Relaxed structures: Sr3Hf2ZrO9

Biaxial strain was applied to Sr3Hf2ZrO9 in the (001) plane. Positive strain is tensile. The atoms and the rest of the lattice relaxed, so that the only stress is the imposed one.

Sr3Hf2ZrO9 (P4/mmm), unstable to distortion according to a learned potential, relaxed in r2SCAN (VASP):
{"group": "P4/mmm", "cell": {"a": 4.12, "c": 12.364}, "sites": [["Hf", "2g", 0, 0, 0.3341], ["O", "1b", 0, 0, 0.5], ["O", "2f", 0, 0.5, 0], ["O", "2g", 0, 0, 0.1684], ["O", "4i", 0, 0.5, 0.3341], ["Sr", "1d", 0.5, 0.5, 0.5], ["Sr", "2h", 0.5, 0.5, 0.1683], ["Zr", "1a", 0, 0, 0]]}

Sr3Hf2ZrO9 (P4/mmm), unstable to distortion according to a learned potential, relaxed in PBEsol (VASP):
{"group": "P4/mmm", "cell": {"a": 4.108, "c": 12.327}, "sites": [["Hf", "2g", 0, 0, 0.334], ["O", "1b", 0, 0, 0.5], ["O", "2f", 0, 0.5, 0], ["O", "2g", 0, 0, 0.1681], ["O", "4i", 0, 0.5, 0.334], ["Sr", "1d", 0.5, 0.5, 0.5], ["Sr", "2h", 0.5, 0.5, 0.168], ["Zr", "1a", 0, 0, 0]]}

Sr3Hf2ZrO9 (P4/mmm), -3% biaxial strain in the (001) plane, relaxed in r2SCAN (VASP):
{"group": "P4/mmm", "cell": {"a": 3.997, "c": 12.543}, "sites": [["Hf", "2g", 0, 0, 0.3342], ["O", "1b", 0, 0, 0.5], ["O", "2f", 0, 0.5, 0], ["O", "2g", 0, 0, 0.1686], ["O", "4i", 0, 0.5, 0.3342], ["Sr", "1d", 0.5, 0.5, 0.5], ["Sr", "2h", 0.5, 0.5, 0.1686], ["Zr", "1a", 0, 0, 0]]}

Sr3Hf2ZrO9 (P4/mmm), -3% biaxial strain in the (001) plane, relaxed in PBEsol (VASP):
{"group": "P4/mmm", "cell": {"a": 3.985, "c": 12.497}, "sites": [["Hf", "2g", 0, 0, 0.3341], ["O", "1b", 0, 0, 0.5], ["O", "2f", 0, 0.5, 0], ["O", "2g", 0, 0, 0.1683], ["O", "4i", 0, 0.5, 0.3341], ["Sr", "1d", 0.5, 0.5, 0.5], ["Sr", "2h", 0.5, 0.5, 0.1683], ["Zr", "1a", 0, 0, 0]]}

Sr3Hf2ZrO9 (P4/mmm), -1.5% biaxial strain in the (001) plane, relaxed in r2SCAN (VASP):
{"group": "P4/mmm", "cell": {"a": 4.058, "c": 12.449}, "sites": [["Hf", "2g", 0, 0, 0.3342], ["O", "1b", 0, 0, 0.5], ["O", "2f", 0, 0.5, 0], ["O", "2g", 0, 0, 0.1685], ["O", "4i", 0, 0.5, 0.3341], ["Sr", "1d", 0.5, 0.5, 0.5], ["Sr", "2h", 0.5, 0.5, 0.1684], ["Zr", "1a", 0, 0, 0]]}

Sr3Hf2ZrO9 (P4/mmm), -1.5% biaxial strain in the (001) plane, relaxed in PBEsol (VASP):
{"group": "P4/mmm", "cell": {"a": 4.046, "c": 12.408}, "sites": [["Hf", "2g", 0, 0, 0.334], ["O", "1b", 0, 0, 0.5], ["O", "2f", 0, 0.5, 0], ["O", "2g", 0, 0, 0.1682], ["O", "4i", 0, 0.5, 0.334], ["Sr", "1d", 0.5, 0.5, 0.5], ["Sr", "2h", 0.5, 0.5, 0.1682], ["Zr", "1a", 0, 0, 0]]}

Sr3Hf2ZrO9 (P4/mmm), +1.5% biaxial strain in the (001) plane, relaxed in r2SCAN (VASP):
{"group": "P4/mmm", "cell": {"a": 4.182, "c": 12.285}, "sites": [["Hf", "2g", 0, 0, 0.3341], ["O", "1b", 0, 0, 0.5], ["O", "2f", 0, 0.5, 0], ["O", "2g", 0, 0, 0.1684], ["O", "4i", 0, 0.5, 0.3341], ["Sr", "1d", 0.5, 0.5, 0.5], ["Sr", "2h", 0.5, 0.5, 0.1683], ["Zr", "1a", 0, 0, 0]]}

Sr3Hf2ZrO9 (P4/mmm), +1.5% biaxial strain in the (001) plane, relaxed in PBEsol (VASP):
{"group": "P4/mmm", "cell": {"a": 4.17, "c": 12.253}, "sites": [["Hf", "2g", 0, 0, 0.334], ["O", "1b", 0, 0, 0.5], ["O", "2f", 0, 0.5, 0], ["O", "2g", 0, 0, 0.1681], ["O", "4i", 0, 0.5, 0.334], ["Sr", "1d", 0.5, 0.5, 0.5], ["Sr", "2h", 0.5, 0.5, 0.1679], ["Zr", "1a", 0, 0, 0]]}

Sr3Hf2ZrO9 (P4/mmm), +3% biaxial strain in the (001) plane, relaxed in r2SCAN (VASP):
{"group": "P4/mmm", "cell": {"a": 4.244, "c": 12.214}, "sites": [["Hf", "2g", 0, 0, 0.3341], ["O", "1b", 0, 0, 0.5], ["O", "2f", 0, 0.5, 0], ["O", "2g", 0, 0, 0.1683], ["O", "4i", 0, 0.5, 0.334], ["Sr", "1d", 0.5, 0.5, 0.5], ["Sr", "2h", 0.5, 0.5, 0.1681], ["Zr", "1a", 0, 0, 0]]}

Sr3Hf2ZrO9 (P4/mmm), +3% biaxial strain in the (001) plane, relaxed in PBEsol (VASP):
{"group": "P4/mmm", "cell": {"a": 4.231, "c": 12.187}, "sites": [["Hf", "2g", 0, 0, 0.334], ["O", "1b", 0, 0, 0.5], ["O", "2f", 0, 0.5, 0], ["O", "2g", 0, 0, 0.168], ["O", "4i", 0, 0.5, 0.3339], ["Sr", "1d", 0.5, 0.5, 0.5], ["Sr", "2h", 0.5, 0.5, 0.1678], ["Zr", "1a", 0, 0, 0]]}

Sr3Hf2ZrO9 (P4/mmm), +3% biaxial strain in the (001) plane, other dimensions held, relaxed in r2SCAN (VASP):
{"group": "P4/mmm", "cell": {"a": 4.244, "c": 12.364}, "sites": [["Hf", "2g", 0, 0, 0.3342], ["O", "1b", 0, 0, 0.5], ["O", "2f", 0, 0.5, 0], ["O", "2g", 0, 0, 0.1685], ["O", "4i", 0, 0.5, 0.3341], ["Sr", "1d", 0.5, 0.5, 0.5], ["Sr", "2h", 0.5, 0.5, 0.1684], ["Zr", "1a", 0, 0, 0]]}

Sr3Hf2ZrO9 (P4/mmm), +3% biaxial strain in the (001) plane, other dimensions held, relaxed in PBEsol (VASP):
{"group": "P4/mmm", "cell": {"a": 4.231, "c": 12.327}, "sites": [["Hf", "2g", 0, 0, 0.334], ["O", "1b", 0, 0, 0.5], ["O", "2f", 0, 0.5, 0], ["O", "2g", 0, 0, 0.1681], ["O", "4i", 0, 0.5, 0.334], ["Sr", "1d", 0.5, 0.5, 0.5], ["Sr", "2h", 0.5, 0.5, 0.168], ["Zr", "1a", 0, 0, 0]]}
